Crystal record: Pb3NiNb2O9 (Cm)

The starting structure is that of MgPb3Nb2O9 (Cm), with Mg replaced by Ni.

Method
VASP relaxed the atoms and the lattice in PBE+U, with PBE PAW potentials (O, Ni_pv, Nb_pv, Pb_d), a 520 eV cutoff, Gaussian smearing of 0.05 eV, U = 6.2 eV on Ni d and 4×4×5 k-points along the computed cell's own vectors. r2SCAN was run once at that geometry, with no U, from the same starting spins. The spins are collinear and spin–orbit coupling is left out, so no moment has an orbital part. An atom's moment is the part within a sphere round it, so the atoms' moments needn't add up to the cell's. In a test, such moments on V to Ni lay typically 0.2 to 0.4 μB from measured ordered moments.

Computing times, on virtual CPUs of a shared Intel Xeon server
Method | k-points | Work | Runs | Total CPU time
PBE+U (VASP) | 4×4×5 | 1 cell of 15 atoms, relaxed | 3 | 35 min
r2SCAN (VASP) | 4×4×5 | 1 cell of 15 atoms, fixed geometry | 1 | 46 min
A total includes any relaxation, mostly from another method's geometry, and further runs for band edges, spin states, other properties or references, whose cells and meshes can differ.

The PBE+U formation energy is against the pure elements, each relaxed by the same method but with no U on Ni. It includes the fitted corrections of Wang et al. (2021) that the Materials Project uses: −0.687 eV for each O and −2.541 eV for each Ni. In a test on known compounds, such values lay typically 0.05 eV per atom from measured enthalpies, and over 0.18 in one case of ten. It doesn't show whether the crystal is stable against other compounds.

Structure
The crystal is monoclinic (Cm). Its 15-atom cell in JSON:
{"lattice_angstrom": [[2.8727, -8.6287, 0.001], [2.8727, 8.6287, 0.001], [-0.0381, 0.0, 4.243]], "species": ["O", "O", "O", "O", "O", "O", "O", "O", "O", "Ni", "Nb", "Nb", "Pb", "Pb", "Pb"], "fractional": [[0.6585, 0.8414, 0.5156], [0.3236, 0.1522, 0.5305], [0.0251, 0.5155, 0.5244], [0.1522, 0.3236, 0.5305], [0.5155, 0.0251, 0.5244], [0.8414, 0.6585, 0.5156], [0.8366, 0.1713, 0.0129], [0.1713, 0.8366, 0.0129], [0.4736, 0.4736, 0.9944], [0.5077, 0.5077, 0.4776], [0.1675, 0.8287, 0.4523], [0.8287, 0.1675, 0.4523], [0.3643, 0.6479, 0.9271], [0.6479, 0.3643, 0.9271], [0.0509, 0.0509, 0.904]]}

Spin moments in μB, in the same order of atoms:
PBE+U: 0.02 0.02 0.00 0.02 0.00 0.02 0.00 0.00 0.05 1.80 0.02 0.02 0.00 0.00 0.00
r2SCAN: 0.04 0.04 0.00 0.04 0.00 0.04 0.00 0.00 0.09 1.69 0.03 0.03 0.00 0.00 0.00

Results
Net spin moment of the 15-atom cell: PBE+U gives 2.00 μB, r2SCAN gives 2.00 μB
Formation energy: PBE+U gives −2.207 eV/atom
Volume: PBE+U gives 14.02 Å³ per atom

In PBE+U the state given has parallel spins, and a gap at the computed k-points. Its spins started with sizes of 3 μB on Ni and 0.6 μB on Nb. The crystal was relaxed from a start with parallel spins. No other order was tried, so the true one is left open. The relaxation kept the symmetry of the atoms and their starting spins. Any distortions of under 0.02 Å were then averaged out.